Relaxed structures: MoPd4

One point defect at a time was put into MoPd4: Mo vacancy; Mo-on-Pd antisite. The perfect cell has 30 atoms. Its lattice was held, and the atoms relaxed.

MoPd4 (I4/m), relaxed in r2SCAN+D3(BJ):
{"group": "I4/m", "cell": {"a": 6.173, "c": 3.824}, "sites": [["Mo", "2a", 0, 0, 0], ["Pd", "8h", 0.1019, 0.2951, 0.5]]}

A neutral Mo vacancy in MoPd4 (I4/m), 30-atom cell, relaxed in r2SCAN:
{"group": "C2/m", "cell": {"a": 8.777, "b": 11.535, "c": 8.777, "beta": 90.0}, "sites": [["Mo", "2d", 0, 0.5, 0.5], ["Mo", "4g", 0, 0.3306, 0], ["Mo", "4h", 0, 0.1657, 0.5], ["Pd", "4i", 0.0954, 0, 0.6977], ["Pd", "4i", 0.0996, 0.5, 0.197], ["Pd", "4i", 0.195, 0.5, 0.9012], ["Pd", "4i", 0.1988, 0, 0.403], ["Pd", "8j", 0.0958, 0.3334, 0.6981], ["Pd", "8j", 0.0987, 0.1681, 0.1989], ["Pd", "8j", 0.1972, 0.1665, 0.9046], ["Pd", "8j", 0.1992, 0.3336, 0.4033]]}

A neutral Mo vacancy in MoPd4 (I4/m), 30-atom cell, relaxed in PBEsol:
{"group": "C2/m", "cell": {"a": 8.708, "b": 11.478, "c": 8.708, "beta": 90.0}, "sites": [["Mo", "2d", 0, 0.5, 0.5], ["Mo", "4g", 0, 0.3308, 0], ["Mo", "4h", 0, 0.1657, 0.5], ["Pd", "4i", 0.096, 0, 0.6982], ["Pd", "4i", 0.0995, 0.5, 0.1971], ["Pd", "4i", 0.1957, 0.5, 0.9007], ["Pd", "4i", 0.1988, 0, 0.4031], ["Pd", "8j", 0.096, 0.3333, 0.6984], ["Pd", "8j", 0.099, 0.1679, 0.1989], ["Pd", "8j", 0.1974, 0.1664, 0.9043], ["Pd", "8j", 0.1992, 0.3334, 0.4029]]}

A neutral Mo vacancy in MoPd4 (I4/m), 30-atom cell, relaxed in r2SCAN+D3(BJ):
{"group": "C2/m", "cell": {"a": 8.73, "b": 11.471, "c": 8.73, "beta": 90.0}, "sites": [["Mo", "2d", 0, 0.5, 0.5], ["Mo", "4g", 0, 0.3307, 0], ["Mo", "4h", 0, 0.1658, 0.5], ["Pd", "4i", 0.0956, 0, 0.6984], ["Pd", "4i", 0.0994, 0.5, 0.1969], ["Pd", "4i", 0.1959, 0.5, 0.9011], ["Pd", "4i", 0.1986, 0, 0.4031], ["Pd", "8j", 0.0962, 0.3334, 0.6983], ["Pd", "8j", 0.0985, 0.1677, 0.1984], ["Pd", "8j", 0.197, 0.1663, 0.9046], ["Pd", "8j", 0.1992, 0.3335, 0.4029]]}

A neutral Mo-on-Pd antisite in MoPd4 (I4/m), 30-atom cell, relaxed in r2SCAN:
30
Lattice="-3.103 3.103 5.7674 3.103 -3.103 5.7674 6.2059 6.2059 0" pbc="T T T"
Pd 0.623 1.822 1.902
Mo 3.08 3.045 1.862
Pd 5.569 4.384 1.928
Pd 2.468 1.281 3.842
Pd 4.931 2.463 3.847
Pd 1.272 3.721 3.846
Pd 7.47 3.748 3.829
Mo 6.206 6.2 3.844
Pd -1.272 2.496 3.879
Pd 3.739 4.954 3.853
Pd 1.812 -0.628 5.767
Pd 4.371 0.632 5.767
Pd 6.844 1.826 5.767
Pd 0.645 1.863 5.767
Mo 3.126 3.111 5.767
Mo 9.254 3.104 5.767
Mo -0.523 4.387 5.767
Pd 5.571 4.371 5.767
Pd 1.85 5.547 5.767
Pd 4.38 6.851 5.767
Pd 2.468 1.281 7.693
Pd -1.272 2.496 7.656
Pd 4.931 2.463 7.688
Pd 1.272 3.721 7.688
Pd 7.47 3.748 7.706
Pd 3.739 4.954 7.681
Mo 6.206 6.2 7.691
Pd 0.623 1.822 9.632
Pd 5.569 4.384 9.606
Mo 3.08 3.045 9.672

A neutral Mo-on-Pd antisite in MoPd4 (I4/m), 30-atom cell, relaxed in PBEsol:
30
Lattice="-3.0788 3.0788 5.7388 3.0788 -3.0788 5.7388 6.1575 6.1575 0" pbc="T T T"
Pd 0.626 1.812 1.898
Mo 3.067 3.043 1.878
Pd 5.525 4.346 1.921
Pd 2.45 1.269 3.831
Pd 4.897 2.443 3.832
Pd 1.251 3.698 3.829
Pd 7.413 3.717 3.81
Pd 3.704 4.913 3.834
Mo 6.159 6.15 3.827
Pd -1.259 2.476 3.857
Pd 1.807 -0.626 5.739
Pd 4.349 0.614 5.739
Pd 0.635 1.849 5.739
Pd 6.792 1.814 5.739
Mo 3.097 3.088 5.739
Mo 9.188 3.08 5.739
Mo -0.542 4.331 5.739
Pd 5.53 4.336 5.739
Pd 1.817 5.507 5.739
Pd 4.337 6.792 5.739
Pd 2.45 1.269 7.647
Pd 4.897 2.443 7.645
Pd -1.259 2.476 7.621
Pd 1.251 3.698 7.649
Pd 3.704 4.913 7.644
Pd 7.413 3.717 7.668
Mo 6.159 6.15 7.651
Pd 0.626 1.812 9.58
Mo 3.067 3.043 9.6
Pd 5.525 4.346 9.557

A neutral Mo-on-Pd antisite in MoPd4 (I4/m), 30-atom cell, relaxed in r2SCAN+D3(BJ):
30
Lattice="-3.0867 3.0867 5.7353 3.0867 -3.0867 5.7353 6.1734 6.1734 0" pbc="T T T"
Pd 0.62 1.815 1.894
Mo 3.066 3.035 1.857
Pd 5.54 4.358 1.918
Pd 2.456 1.272 3.822
Pd 4.908 2.452 3.825
Pd 1.264 3.702 3.824
Pd 7.429 3.727 3.808
Pd 3.717 4.929 3.832
Mo 6.173 6.167 3.823
Pd -1.264 2.483 3.855
Pd 1.806 -0.625 5.735
Pd 4.347 0.629 5.735
Pd 6.808 1.818 5.735
Pd 0.64 1.853 5.735
Mo 3.108 3.094 5.735
Mo 9.209 3.089 5.735
Pd 5.543 4.346 5.735
Mo -0.525 4.36 5.735
Pd 1.839 5.521 5.735
Pd 4.354 6.813 5.735
Pd 2.456 1.272 7.649
Pd -1.264 2.483 7.616
Pd 4.908 2.452 7.645
Pd 1.264 3.702 7.646
Pd 3.717 4.929 7.639
Mo 6.173 6.167 7.648
Pd 7.429 3.727 7.663
Pd 0.62 1.815 9.577
Mo 3.066 3.035 9.613
Pd 5.54 4.358 9.553
